Magnetic moments of Li4Ag2Mn2O7 (C2)

The starting structure is that of Li6Ti2O7 (C2), with Ti replaced by Mn, and the Li on one of its sites replaced by Ag.

VASP relaxed the atoms and the lattice in PBE+U, with PBE PAW potentials (Li_sv, O, Mn_pv, Ag), a 520 eV cutoff, Gaussian smearing of 0.05 eV, U = 3.9 eV on Mn d and 5×5×5 k-points along the computed cell's own vectors. r2SCAN was run once at that geometry, with no U, from the same starting spins. The spins are collinear and spin–orbit coupling is left out, so no moment has an orbital part. An atom's moment is the part within a sphere round it, so the atoms' moments needn't add up to the cell's. In a test, such moments on V to Ni lay typically 0.2 to 0.4 μB from measured ordered moments. In a test, a search of spin orders like the one below ended with antiparallel spins for three in four known antiferromagnets, and with parallel ones for seven in eight ferromagnets.

Computing times, on virtual CPUs of a shared server
Method | k-points | Work | Runs | Total CPU time
PBE+U (VASP) | 5×5×5 | 1 cell of 15 atoms, relaxed | 4 | 32 min
r2SCAN (VASP) | 5×5×5 | 1 cell of 15 atoms, fixed geometry | 1 | 24 min
A total includes any relaxation, mostly from another method's geometry, and further runs for band edges, spin states, other properties or references, whose cells and meshes can differ.

The PBE+U formation energy is against the pure elements, each relaxed by the same method but with no U on Mn. It includes the fitted corrections of Wang et al. (2021) that the Materials Project uses: −0.687 eV for each O and −1.668 eV for each Mn. In a test on known compounds, such values lay typically 0.05 eV per atom from measured enthalpies, and over 0.18 in one case of ten. It doesn't show whether the crystal is stable against other compounds.

The crystal is monoclinic (C2). Its 15-atom cell in extended XYZ format, in Å:
15
Lattice="5.163 -3.0802 0.0806 5.163 3.0802 0.0806 -1.8171 0 4.9917" pbc="T T T"
Li 6.119 -1.723 1.513
Li 5.249 -0.132 3.576
Li 3.26 -0.132 1.577
Li 2.39 -1.723 3.64
O 5.163 -3.015 0.081
O 4.254 -1.871 2.576
O 6.861 -0.029 2.392
O 0.836 -1.31 4.998
O 7.673 -1.31 0.155
O 1.648 -0.029 2.761
O 4.254 1.348 2.576
Mn -0.027 -0.007 3.808
Mn 8.536 -0.007 1.345
Ag 5.947 1.442 1.24
Ag 2.562 1.442 3.912

Spin moments in μB, in the same order of atoms:
PBE+U: 0.00 0.00 0.00 0.00 −0.01 −0.06 −0.05 −0.02 −0.02 −0.05 0.07 3.96 3.96 0.01 0.01
r2SCAN: 0.00 0.00 0.00 0.00 0.02 −0.01 −0.02 0.02 0.02 −0.02 0.10 3.80 3.80 0.01 0.01

Net spin moment of the 15-atom cell: PBE+U gives 8.00 μB, r2SCAN gives 8.00 μB
Formation energy: PBE+U gives −1.644 eV/atom
Volume: PBE+U gives 10.64 Å³ per atom

In PBE+U the state given has parallel spins, and a gap at the computed k-points. Its spins started with sizes of 5 μB on Mn. The crystal was first relaxed from a start with parallel spins, and one other pattern of signs was then tried at that geometry. The first state is the one given. The other had antiparallel spins that cancel, and lay 86 meV per atom of Mn above it. An order that wasn't tried may lie lower. The relaxation kept the symmetry of the atoms and their starting spins. Any distortions of under 0.02 Å were then averaged out.